Relaxed structures: MgPtTiO4

A uniaxial stress strained MgPtTiO4 along [001]. Positive strain is tensile. Indices refer to the conventional cell of the ordered crystal (Imma). The atoms and the rest of the lattice relaxed, so that the only stress is the imposed one.

MgPtTiO4 (Imma), -2% uniaxial strain along [001], relaxed in PBEsol (Quantum ESPRESSO):
{"group": "Imma", "cell": {"a": 5.737, "b": 5.954, "c": 9.652}, "sites": [["Mg", "4e", 0, 0.25, 0.1021], ["O", "8h", 0, 0.0338, 0.7885], ["O", "8i", 0.2297, 0.25, 0.5361], ["Pt", "4b", 0, 0, 0.5], ["Ti", "4d", 0.25, 0.25, 0.75]]}

MgPtTiO4 (Imma), -1% uniaxial strain along [001], relaxed in PBEsol (Quantum ESPRESSO):
{"group": "Imma", "cell": {"a": 5.722, "b": 5.93, "c": 9.75}, "sites": [["Mg", "4e", 0, 0.25, 0.1018], ["O", "8h", 0, 0.0327, 0.7872], ["O", "8i", 0.231, 0.25, 0.5376], ["Pt", "4b", 0, 0, 0.5], ["Ti", "4d", 0.25, 0.25, 0.75]]}

MgPtTiO4 (Imma), +1% uniaxial strain along [001], relaxed in PBEsol (Quantum ESPRESSO):
{"group": "Imma", "cell": {"a": 5.694, "b": 5.879, "c": 9.947}, "sites": [["Mg", "4e", 0, 0.25, 0.101], ["O", "8h", 0, 0.0303, 0.7849], ["O", "8i", 0.2333, 0.25, 0.5406], ["Pt", "4b", 0, 0, 0.5], ["Ti", "4d", 0.25, 0.25, 0.75]]}

MgPtTiO4 (Imma), +2% uniaxial strain along [001], relaxed in PBEsol (Quantum ESPRESSO):
{"group": "Imma", "cell": {"a": 5.681, "b": 5.853, "c": 10.045}, "sites": [["Mg", "4e", 0, 0.25, 0.1006], ["O", "8h", 0, 0.0291, 0.784], ["O", "8i", 0.2343, 0.25, 0.542], ["Pt", "4b", 0, 0, 0.5], ["Ti", "4d", 0.25, 0.25, 0.75]]}

MgPtTiO4 (Imma), +2% uniaxial strain along [001], other dimensions held, relaxed in PBEsol (Quantum ESPRESSO):
{"group": "Imma", "cell": {"a": 5.707, "b": 5.904, "c": 10.045}, "sites": [["Mg", "4e", 0, 0.25, 0.1007], ["O", "8h", 0, 0.0311, 0.7848], ["O", "8i", 0.2321, 0.25, 0.5414], ["Pt", "4b", 0, 0, 0.5], ["Ti", "4d", 0.25, 0.25, 0.75]]}
